Crystal record: Ba3SrSbBr5 (Imm2)

This crystal was modelled from Sr4SbBr5 (C2/m) by replacing 75% of the Sr by Ba in an ordered pattern.

Method
We optimised the atoms and lattice with plane-wave r2SCAN in our DFT code, keeping the symmetry. We then ran the hybrid HSE06 (VASP) on the result. For comparison we relaxed it with PBEsol (our DFT code).

Computing times, on virtual CPUs of a shared AMD EPYC server
Method | k-points | One run
r2SCAN (our DFT code) | 5×3×5 | 1.9 min on 1 CPU
PBEsol (our DFT code) | 5×3×5 | 71 s on 1 CPU
revM06 (VASP) | 3×2×3 | not given
HSE06 (VASP) | 3×2×3 | not given
One run is the wall time to compute the 10-atom cell from scratch, at fixed geometry with those k-points, plus any analysis of its bands, orbitals and charges, which differs between methods.

Spin-orbit coupling is left out of the properties listed below, though the crystal holds Sb. The formation energy's elemental references include the Br2 molecule.

Properties
Band gap (eV): r2SCAN gives 1.75, HSE06 gives 2.11, PBEsol gives 1.34
Formation energy (eV/atom): r2SCAN gives −2.308, PBEsol gives −2.049
Volume per atom (Å³): r2SCAN gives 40.71, PBEsol gives 38.87
Mean static permittivity: r2SCAN gives 8.6, PBEsol gives 9.4
Bulk modulus (GPa): PBEsol gives 23
Harmonic-mean electron mass (m_e): r2SCAN gives 0.471, PBEsol gives 0.427

In r2SCAN the gap is direct; the valence edge is mainly Sb p; the conduction edge is mainly Ba d and Sr d. revM06 typically makes a semiconductor's gap 1.3 eV too wide. The hybrid revM06 in the program VASP disagrees on the band gap, giving 3.21 eV.

Stability
At 0 K, r2SCAN finds no imaginary vibration at the zone centre. Its r2SCAN energy of mixing from Sr4SbBr5 and Ba4SbBr5 in the C2/m structure is −11 meV/atom.

Structure
Orthorhombic, Imm2 (No. 44), with a = 4.933 Å, b = 18.545 Å, c = 8.900 Å
Br 2a (0, 0, 0.523), 4d (0, 0.3330, 0.242), 4d (0, 0.3245, 0.739)
Ba 4d (0, 0.1871, 0.991), 2b (1/2, 0, 0.265)
Sr 2b (0, 1/2, 0.263)
Sb 2a (0, 0, 0.005)